Relaxed structures: Si3N4

In Si3N4, one N atom in 16 (site 2 of 2) was replaced by C, S or Se. All runs used one cell of 28 atoms, in which the atoms and the lattice relaxed.

S substituting for N (site 2 of 2) in Si3N4 (P63/m), 1 in 16, relaxed in PBEsol (VASP):
28
Lattice="0 0 5.8986 7.8512 0.0622 0 -3.8721 6.5916 0" pbc="T T T"
Si 3.979 3.915 0.438
Si 5.369 1.191 0.739
Si 2.332 1.565 0.735
N -1.022 2.132 0.743
N 2.414 4.608 0.721
N -1.223 6.445 0.715
N 3.955 2.217 0.762
N 5.364 0.228 2.212
N 1.45 1.954 2.212
Si -0.18 2.627 2.212
N 0.079 4.36 2.212
S 4.795 4.862 2.212
Si 1.675 5.075 2.212
Si -1.097 5.587 2.212
Si 5.369 1.191 3.685
Si 2.332 1.565 3.689
N -1.022 2.132 3.681
N 3.955 2.217 3.662
N 2.414 4.608 3.703
N -1.223 6.445 3.709
Si 3.979 3.915 3.986
N 5.392 0.237 5.161
N 1.44 1.953 5.161
Si -0.193 2.633 5.161
N 0.013 4.363 5.161
N 5.079 4.591 5.161
Si 1.598 5.073 5.161
Si -1.312 5.467 5.161

Se substituting for N (site 2 of 2) in Si3N4 (P63/m), 1 in 16, relaxed in PBEsol (VASP):
28
Lattice="0 0 5.9116 7.9202 0.0987 0 -3.8739 6.5366 0" pbc="T T T"
Si 4.019 3.937 0.429
Si 5.431 1.192 0.74
Si 2.393 1.592 0.734
N -1.003 2.069 0.746
N 2.399 4.527 0.714
N -1.136 6.422 0.703
N 4.027 2.24 0.771
N 5.403 0.224 2.217
N 1.497 1.946 2.217
Si -0.158 2.57 2.217
N 0.08 4.304 2.217
Si 1.681 5.007 2.217
Se 4.72 5.167 2.217
Si -1.036 5.578 2.217
Si 5.431 1.192 3.694
Si 2.393 1.592 3.7
N -1.003 2.069 3.687
N 4.027 2.24 3.663
N 2.399 4.527 3.72
N -1.136 6.422 3.731
Si 4.019 3.937 4.004
N 5.448 0.24 5.173
N 1.481 1.942 5.173
Si -0.174 2.581 5.173
N 0.007 4.311 5.173
N 5.141 4.613 5.173
Si 1.593 5.017 5.173
Si -1.296 5.436 5.173
